Relaxed structures: GaAl3N4

The Al and Ga atoms of GaAl3N4 were arranged in different patterns on the sites that they share. All patterns used one cell of 16 atoms with 8 of these sites, and the atoms and the lattice relaxed.

GaAl3N4 (Pm), Pm order with 38% unlike pairs, relaxed in r2SCAN (VASP):
{"group": "Pm", "cell": {"a": 5.41, "b": 3.125, "c": 10.075, "beta": 90.0}, "sites": [["Al", "1a", 0.1668, 0, 0.2485], ["Al", "1a", 0.8325, 0, 0.0008], ["Al", "1b", 0.3335, 0.5, 0.4975], ["Al", "1b", 0.334, 0.5, 0.0024], ["Al", "1b", 0.6657, 0.5, 0.7524], ["Al", "1b", 0.6665, 0.5, 0.2476], ["Ga", "1a", 0.1682, 0, 0.7515], ["Ga", "1a", 0.8327, 0, 0.4994], ["N", "1a", 0.1674, 0, 0.9462], ["N", "1a", 0.1733, 0, 0.4375], ["N", "1a", 0.8259, 0, 0.6943], ["N", "1a", 0.8333, 0, 0.1894], ["N", "1b", 0.3332, 0.5, 0.1901], ["N", "1b", 0.3411, 0.5, 0.686], ["N", "1b", 0.6599, 0.5, 0.4349], ["N", "1b", 0.6659, 0.5, 0.9414]]}

GaAl3N4 (Pm), Pm order with 42% unlike pairs, relaxed in r2SCAN (VASP):
{"group": "Pm", "cell": {"a": 5.038, "b": 3.125, "c": 5.41, "beta": 90.03}, "sites": [["Al", "1a", 0.4949, 0, 0.1741], ["Al", "1b", 0.4952, 0.5, 0.6706], ["Al", "1b", 0.9956, 0.5, 0.3382], ["Ga", "1a", 0.9965, 0, 0.8393], ["N", "1a", 0.3858, 0, 0.8393], ["N", "1a", 0.8722, 0, 0.1802], ["N", "1b", 0.373, 0.5, 0.3385], ["N", "1b", 0.8701, 0.5, 0.6643]]}

GaAl3N4 (Cm), P3m1 order, relaxed in r2SCAN (VASP):
{"group": "Cm", "cell": {"a": 5.412, "b": 3.125, "c": 10.074, "beta": 90.0}, "sites": [["Al", "2a", 0.1721, 0, 0.2477], ["Al", "2a", 0.3388, 0.5, 0.001], ["Al", "2a", 0.3388, 0.5, 0.4938], ["Ga", "2a", 0.1725, 0, 0.7484], ["N", "2a", 0.1722, 0, 0.4358], ["N", "2a", 0.1722, 0, 0.9439], ["N", "2a", 0.3388, 0.5, 0.1893], ["N", "2a", 0.3391, 0.5, 0.6819]]}

GaAl3N4 (Cm), P3m1 order, relaxed in PBEsol (VASP):
{"group": "Cm", "cell": {"a": 5.421, "b": 3.13, "c": 10.081, "beta": 90.0}, "sites": [["Al", "2a", 0.1723, 0, 0.7525], ["Al", "2a", 0.3389, 0.5, 0.5059], ["Al", "2a", 0.3389, 0.5, 0.9994], ["Ga", "2a", 0.1721, 0, 0.2516], ["N", "2a", 0.1722, 0, 0.0568], ["N", "2a", 0.1722, 0, 0.564], ["N", "2a", 0.3388, 0.5, 0.3173], ["N", "2a", 0.339, 0.5, 0.8108]]}
